Relaxed structures: PdO2F

In PdO2F, every O atom was replaced by S or Se. Each began in the structure of PdO2F, and the atoms and the lattice relaxed within its symmetry.

PdO2F (C2221), relaxed in MS-PBEl (VASP):
{"group": "C222_1", "cell": {"a": 5.809, "b": 6.508, "c": 5.089}, "sites": [["F", "4a", 0.1389, 0, 0.5], ["O", "8c", 0.1454, 0.3966, 0.48], ["Pd", "4b", 0, 0.2131, 0.75]]}

PdO2F (C2221), relaxed in HISS (our DFT code):
{"group": "C222_1", "cell": {"a": 5.787, "b": 6.42, "c": 4.945}, "sites": [["F", "4a", 0.1326, 0, 0.5], ["O", "8c", 0.1378, 0.4007, 0.4793], ["Pd", "4b", 0, 0.2146, 0.75]]}

PdO2F (C2221), relaxed in HSE06 (our DFT code):
{"group": "C222_1", "cell": {"a": 5.938, "b": 6.469, "c": 5.003}, "sites": [["F", "4a", 0.1286, 0, 0.5], ["O", "8c", 0.1323, 0.4015, 0.4796], ["Pd", "4b", 0, 0.2165, 0.75]]}

PdO2F (C2221), relaxed in LDA (SIESTA):
{"group": "C222_1", "cell": {"a": 5.38, "b": 6.336, "c": 5.015}, "sites": [["F", "4a", 0.1666, 0, 0.5], ["O", "8c", 0.1591, 0.397, 0.4799], ["Pd", "4b", 0, 0.2095, 0.75]]}

PdS2F (C2221), relaxed in PBEsol (our DFT code):
{"group": "C222_1", "cell": {"a": 6.096, "b": 7.46, "c": 5.632}, "sites": [["F", "4a", 0.1424, 0, 0.5], ["Pd", "4b", 0, 0.1848, 0.75], ["S", "8c", 0.1595, 0.3716, 0.465]]}

PdS2F (C2221), relaxed in MS-PBEl (VASP):
{"group": "C222_1", "cell": {"a": 6.297, "b": 7.499, "c": 5.724}, "sites": [["F", "4a", 0.1341, 0, 0.5], ["Pd", "4b", 0, 0.1849, 0.75], ["S", "8c", 0.1638, 0.372, 0.4692]]}

PdS2F (C2221), relaxed in HISS (our DFT code):
{"group": "C222_1", "cell": {"a": 6.322, "b": 7.397, "c": 5.618}, "sites": [["F", "4a", 0.1266, 0, 0.5], ["Pd", "4b", 0, 0.1862, 0.75], ["S", "8c", 0.1584, 0.3723, 0.4698]]}

PdS2F (C2221), relaxed in HSE06 (our DFT code):
{"group": "C222_1", "cell": {"a": 6.272, "b": 7.442, "c": 5.664}, "sites": [["F", "4a", 0.1313, 0, 0.5], ["Pd", "4b", 0, 0.1856, 0.75], ["S", "8c", 0.1602, 0.3723, 0.4687]]}

PdSe2F (C2221), relaxed in PBEsol (our DFT code):
{"group": "C222_1", "cell": {"a": 6.41, "b": 7.79, "c": 5.911}, "sites": [["F", "4a", 0.1336, 0, 0.5], ["Pd", "4b", 0, 0.1767, 0.75], ["Se", "8c", 0.1539, 0.357, 0.452]]}

PdSe2F (C2221), relaxed in MS-PBEl (VASP):
{"group": "C222_1", "cell": {"a": 6.615, "b": 7.841, "c": 5.964}, "sites": [["F", "4a", 0.1274, 0, 0.5], ["Pd", "4b", 0, 0.1774, 0.75], ["Se", "8c", 0.1627, 0.3576, 0.4581]]}

PdSe2F (C2221), relaxed in HISS (our DFT code):
{"group": "C222_1", "cell": {"a": 6.602, "b": 7.708, "c": 5.928}, "sites": [["F", "4a", 0.1259, 0, 0.5], ["Pd", "4b", 0, 0.1756, 0.75], ["Se", "8c", 0.1636, 0.3588, 0.4614]]}

PdSe2F (C2221), relaxed in HSE06 (our DFT code):
{"group": "C222_1", "cell": {"a": 6.593, "b": 7.755, "c": 5.954}, "sites": [["F", "4a", 0.1265, 0, 0.5], ["Pd", "4b", 0, 0.1763, 0.75], ["Se", "8c", 0.162, 0.3587, 0.4585]]}

PdSe2F (C2221), relaxed in LDA (SIESTA):
{"group": "C222_1", "cell": {"a": 6.267, "b": 7.662, "c": 6.003}, "sites": [["F", "4a", 0.1414, 0, 0.5], ["Pd", "4b", 0, 0.1703, 0.75], ["Se", "8c", 0.1468, 0.3518, 0.449]]}
